Relaxed structures: Te

In pure Te, a fraction x of the Te atoms was replaced by Se. Every composition used one cell of 9 atoms, and the atoms and the lattice relaxed.

Te4Se5 (P1), relaxed in PBE (VASP):
9
Lattice="-4.5337 -5.4753 0.0731 -2.163 5.4493 -3.8381 2.2776 -5.4411 -3.8897" pbc="T T T"
Se -3.865 -3.639 -6.829
Te -1.679 -7.252 -4.86
Se -1.675 3.601 -4.762
Se -1.679 -1.774 -4.693
Te 1.128 -5.446 -3.899
Se -3.293 -5.43 -3.822
Se -3.207 -0.084 -3.845
Te -1.647 -3.639 -2.833
Te -1.644 1.802 -2.804

Se (P3121), relaxed in PBE (VASP):
{"group": "P3_121", "cell": {"a": 4.506, "c": 5.05}, "sites": [["Se", "3b", 0, 0.22, "1/6"]]}
